Relaxed structures: Mg5ZnO6

In Mg5ZnO6, every Zn atom was replaced by Cd or Hg. Each began in the structure of Mg5ZnO6, and the atoms and the lattice relaxed within its symmetry.

Mg5ZnO6 (P-6m2), relaxed in HSE06 (VASP):
{"group": "P-6m2", "cell": {"a": 3.482, "c": 12.639}, "sites": [["Mg", "1d", "1/3", "2/3", 0.5], ["Mg", "2g", 0, 0, 0.3348], ["Mg", "2h", "1/3", "2/3", 0.1678], ["O", "1b", 0, 0, 0.5], ["O", "1c", "1/3", "2/3", 0], ["O", "2g", 0, 0, 0.1698], ["O", "2h", "1/3", "2/3", 0.3344], ["Zn", "1a", 0, 0, 0]]}

Mg5ZnO6 (P-6m2), relaxed in LDA+U (Quantum ESPRESSO):
{"group": "P-6m2", "cell": {"a": 3.449, "c": 12.495}, "sites": [["Mg", "1d", "1/3", "2/3", 0.5], ["Mg", "2g", 0, 0, 0.3345], ["Mg", "2h", "1/3", "2/3", 0.1669], ["O", "1b", 0, 0, 0.5], ["O", "1c", "1/3", "2/3", 0], ["O", "2g", 0, 0, 0.1693], ["O", "2h", "1/3", "2/3", 0.334], ["Zn", "1a", 0, 0, 0]]}

Mg5ZnO6 (P-6m2), relaxed in LDA (SIESTA):
{"group": "P-6m2", "cell": {"a": 3.473, "c": 12.542}, "sites": [["Mg", "1d", "1/3", "2/3", 0.5], ["Mg", "2g", 0, 0, 0.3338], ["Mg", "2h", "1/3", "2/3", 0.1657], ["O", "1b", 0, 0, 0.5], ["O", "1c", "1/3", "2/3", 0], ["O", "2g", 0, 0, 0.168], ["O", "2h", "1/3", "2/3", 0.3334], ["Zn", "1a", 0, 0, 0]]}

Mg5CdO6 (P-6m2), unstable to distortion according to a learned potential, relaxed in HSE06 (VASP):
{"group": "P-6m2", "cell": {"a": 3.58, "c": 12.935}, "sites": [["Cd", "1a", 0, 0, 0], ["Mg", "1d", "1/3", "2/3", 0.5], ["Mg", "2g", 0, 0, 0.3412], ["Mg", "2h", "1/3", "2/3", 0.18], ["O", "1b", 0, 0, 0.5], ["O", "1c", "1/3", "2/3", 0], ["O", "2g", 0, 0, 0.1828], ["O", "2h", "1/3", "2/3", 0.3406]]}

Mg5CdO6 (P-6m2), unstable to distortion according to a learned potential, relaxed in PBEsol (VASP):
{"group": "P-6m2", "cell": {"a": 3.584, "c": 12.932}, "sites": [["Cd", "1a", 0, 0, 0], ["Mg", "1d", "1/3", "2/3", 0.5], ["Mg", "2g", 0, 0, 0.3407], ["Mg", "2h", "1/3", "2/3", 0.1784], ["O", "1b", 0, 0, 0.5], ["O", "1c", "1/3", "2/3", 0], ["O", "2g", 0, 0, 0.182], ["O", "2h", "1/3", "2/3", 0.3399]]}

Mg5CdO6 (P-6m2), unstable to distortion according to a learned potential, relaxed in r2SCAN (VASP):
{"group": "P-6m2", "cell": {"a": 3.578, "c": 12.915}, "sites": [["Cd", "1a", 0, 0, 0], ["Mg", "1d", "1/3", "2/3", 0.5], ["Mg", "2g", 0, 0, 0.3412], ["Mg", "2h", "1/3", "2/3", 0.1796], ["O", "1b", 0, 0, 0.5], ["O", "1c", "1/3", "2/3", 0], ["O", "2g", 0, 0, 0.1829], ["O", "2h", "1/3", "2/3", 0.3405]]}

Mg5CdO6 (P-6m2), unstable to distortion according to a learned potential, relaxed in LDA+U (Quantum ESPRESSO):
{"group": "P-6m2", "cell": {"a": 3.544, "c": 12.784}, "sites": [["Cd", "1a", 0, 0, 0], ["Mg", "1d", "1/3", "2/3", 0.5], ["Mg", "2g", 0, 0, 0.3407], ["Mg", "2h", "1/3", "2/3", 0.1781], ["O", "1b", 0, 0, 0.5], ["O", "1c", "1/3", "2/3", 0], ["O", "2g", 0, 0, 0.1819], ["O", "2h", "1/3", "2/3", 0.3398]]}

Mg5CdO6 (P-6m2), unstable to distortion according to a learned potential, relaxed in LDA (SIESTA):
{"group": "P-6m2", "cell": {"a": 3.569, "c": 12.807}, "sites": [["Cd", "1a", 0, 0, 0], ["Mg", "1d", "1/3", "2/3", 0.5], ["Mg", "2g", 0, 0, 0.3396], ["Mg", "2h", "1/3", "2/3", 0.1757], ["O", "1b", 0, 0, 0.5], ["O", "1c", "1/3", "2/3", 0], ["O", "2g", 0, 0, 0.18], ["O", "2h", "1/3", "2/3", 0.3387]]}

Mg5HgO6 (P-6m2), unstable to distortion according to a learned potential, relaxed in PBEsol (VASP):
{"group": "P-6m2", "cell": {"a": 3.596, "c": 13.27}, "sites": [["Hg", "1a", 0, 0, 0], ["Mg", "1d", "1/3", "2/3", 0.5], ["Mg", "2g", 0, 0, 0.345], ["Mg", "2h", "1/3", "2/3", 0.1872], ["O", "1b", 0, 0, 0.5], ["O", "1c", "1/3", "2/3", 0], ["O", "2g", 0, 0, 0.1903], ["O", "2h", "1/3", "2/3", 0.3443]]}

Mg5HgO6 (P-6m2), unstable to distortion according to a learned potential, relaxed in r2SCAN (VASP):
{"group": "P-6m2", "cell": {"a": 3.587, "c": 13.309}, "sites": [["Hg", "1a", 0, 0, 0], ["Mg", "1d", "1/3", "2/3", 0.5], ["Mg", "2g", 0, 0, 0.3461], ["Mg", "2h", "1/3", "2/3", 0.1898], ["O", "1b", 0, 0, 0.5], ["O", "1c", "1/3", "2/3", 0], ["O", "2g", 0, 0, 0.1922], ["O", "2h", "1/3", "2/3", 0.3455]]}

Mg5HgO6 (P-6m2), unstable to distortion according to a learned potential, relaxed in LDA+U (Quantum ESPRESSO):
{"group": "P-6m2", "cell": {"a": 3.553, "c": 13.143}, "sites": [["Hg", "1a", 0, 0, 0], ["Mg", "1d", "1/3", "2/3", 0.5], ["Mg", "2g", 0, 0, 0.3452], ["Mg", "2h", "1/3", "2/3", 0.1875], ["O", "1b", 0, 0, 0.5], ["O", "1c", "1/3", "2/3", 0], ["O", "2g", 0, 0, 0.1906], ["O", "2h", "1/3", "2/3", 0.3444]]}

Mg5HgO6 (P-6m2), unstable to distortion according to a learned potential, relaxed in LDA (SIESTA):
{"group": "P-6m2", "cell": {"a": 3.59, "c": 12.982}, "sites": [["Hg", "1a", 0, 0, 0], ["Mg", "1d", "1/3", "2/3", 0.5], ["Mg", "2g", 0, 0, 0.3424], ["Mg", "2h", "1/3", "2/3", 0.1803], ["O", "1b", 0, 0, 0.5], ["O", "1c", "1/3", "2/3", 0], ["O", "2g", 0, 0, 0.1856], ["O", "2h", "1/3", "2/3", 0.3413]]}

Mg5CdO6 (P-6m2), held on the lattice of Mg5ZnO6, relaxed in HSE06 (VASP):
{"group": "P-6m2", "cell": {"a": 3.482, "c": 12.639}, "sites": [["Cd", "1a", 0, 0, 0], ["Mg", "1d", "1/3", "2/3", 0.5], ["Mg", "2g", 0, 0, 0.3406], ["Mg", "2h", "1/3", "2/3", 0.1781], ["O", "1b", 0, 0, 0.5], ["O", "1c", "1/3", "2/3", 0], ["O", "2g", 0, 0, 0.1818], ["O", "2h", "1/3", "2/3", 0.3398]]}

Mg5CdO6 (P-6m2), held on the lattice of Mg5ZnO6, relaxed in PBEsol (VASP):
{"group": "P-6m2", "cell": {"a": 3.487, "c": 12.648}, "sites": [["Cd", "1a", 0, 0, 0], ["Mg", "1d", "1/3", "2/3", 0.5], ["Mg", "2g", 0, 0, 0.3403], ["Mg", "2h", "1/3", "2/3", 0.177], ["O", "1b", 0, 0, 0.5], ["O", "1c", "1/3", "2/3", 0], ["O", "2g", 0, 0, 0.1814], ["O", "2h", "1/3", "2/3", 0.3393]]}

Mg5CdO6 (P-6m2), held on the lattice of Mg5ZnO6, relaxed in r2SCAN (VASP):
{"group": "P-6m2", "cell": {"a": 3.477, "c": 12.615}, "sites": [["Cd", "1a", 0, 0, 0], ["Mg", "1d", "1/3", "2/3", 0.5], ["Mg", "2g", 0, 0, 0.3406], ["Mg", "2h", "1/3", "2/3", 0.1779], ["O", "1b", 0, 0, 0.5], ["O", "1c", "1/3", "2/3", 0], ["O", "2g", 0, 0, 0.182], ["O", "2h", "1/3", "2/3", 0.3397]]}

Mg5CdO6 (P-6m2), held on the lattice of Mg5ZnO6, relaxed in LDA+U (Quantum ESPRESSO):
{"group": "P-6m2", "cell": {"a": 3.449, "c": 12.497}, "sites": [["Cd", "1a", 0, 0, 0], ["Mg", "1d", "1/3", "2/3", 0.5], ["Mg", "2g", 0, 0, 0.3403], ["Mg", "2h", "1/3", "2/3", 0.1768], ["O", "1b", 0, 0, 0.5], ["O", "1c", "1/3", "2/3", 0], ["O", "2g", 0, 0, 0.1814], ["O", "2h", "1/3", "2/3", 0.3393]]}

Mg5CdO6 (P-6m2), held on the lattice of Mg5ZnO6, relaxed in LDA (SIESTA):
{"group": "P-6m2", "cell": {"a": 3.473, "c": 12.542}, "sites": [["Cd", "1a", 0, 0, 0], ["Mg", "1d", "1/3", "2/3", 0.5], ["Mg", "2g", 0, 0, 0.3396], ["Mg", "2h", "1/3", "2/3", 0.1752], ["O", "1b", 0, 0, 0.5], ["O", "1c", "1/3", "2/3", 0], ["O", "2g", 0, 0, 0.1801], ["O", "2h", "1/3", "2/3", 0.3385]]}
